Triclinic C14H10B2Cl4O4 from first principles

C14H10B2Cl4O4 was built from C14H10Al2Cl4O4 (P-1) by replacing Al by B.

Our DFT code relaxed the cell in r2SCAN+D3(BJ), with our DFT code's soft PAW datasets, plane waves to 500 eV, Gaussian smearing of 0.02 eV. A copy was also relaxed with the hybrid HSE06+D3(BJ) (our DFT code).

Computing times, on virtual CPUs of a shared AMD EPYC server
Method | k-points | One run
r2SCAN+D3(BJ) (our DFT code) | 4×3×3 | 92 s on 1 CPU
r2SCAN+D4 (our DFT code) | 4×3×3 | 58 s on 1 CPU
DD-RSH-CAM+SOC (our DFT code) | 2×2×2 | 4 min on 4 CPUs
HSE06+D3(BJ) (our DFT code) | 3×3×3 | 2.4 min on 2 CPUs
One run is the wall time to compute the 34-atom cell from scratch, at fixed geometry with those k-points, plus any analysis of its bands, orbitals and charges, which differs between methods. One run of DD-RSH-CAM+SOC (our DFT code) leaves out the run for its permittivity. Semilocal runs correct the energies, forces and stresses of HSE06+D3(BJ) (our DFT code) for a coarse k-mesh, and a single run's time leaves them out.

The cell's proportions changed by 27% as it relaxed. The formation energy's elemental references include diamond-cubic C. HSE06+D3(BJ) (our DFT code): In tests on layered crystals, this functional made a layer's own lattice about 1% too small, and put the layers about 3% too close. The HSE06+D3(BJ) k-mesh is coarse, which can put its gap about 0.05 eV off.

The crystal is triclinic, P-1 (No. 2), with a = 7.520 Å, b = 8.053 Å, c = 8.351 Å, α = 114.2°, β = 107.5°, γ = 102.7°. Its sites are H 2i (0.289, 0.637, 0.012), 2i (0.624, 0.175, 0.635), 2i (0.842, 0.011, 0.528), 2i (0.147, 0.032, 0.771), 2i (0.232, 0.216, 0.122); C 2i (0.028, 0.411, 0.281), 2i (0.976, 0.299, 0.076), 2i (0.196, 0.712, 0.061), 2i (0.244, 0.817, 0.258), 2i (0.120, 0.908, 0.318), 2i (0.051, 0.103, 0.818), 2i (0.099, 0.206, 0.015); O 2i (0.071, 0.484, 0.659), 2i (0.180, 0.414, 0.404); B 2i (0.249, 0.524, 0.620); Cl 2i (0.586, 0.581, 0.281), 2i (0.618, 0.208, 0.278).

Property | Method and value
Band gap (eV) | r2SCAN+D3(BJ) gives 2.96, HSE06+D3(BJ) gives 3.78
Formation energy (eV/atom) | r2SCAN+D3(BJ) gives −0.525, HSE06+D3(BJ) gives −0.484
Volume per atom (Å³) | r2SCAN+D3(BJ) gives 11.88, HSE06+D3(BJ) gives 12.07

In r2SCAN+D3(BJ) the valence edge is mainly C p; the conduction edge is mainly C p. The hybrid DD-RSH-CAM+SOC in our DFT code disagrees on the band gap, giving 5.30 eV. Local-orbital LDA in the program CP2K disagrees on the volume per atom, giving 10.95 Å³. The machine-learned potential MACE-MPA-0+D3(BJ) has no result, as it relaxes the parent to another structure.

At 0 K, r2SCAN+D3(BJ) finds no imaginary vibration at the zone centre.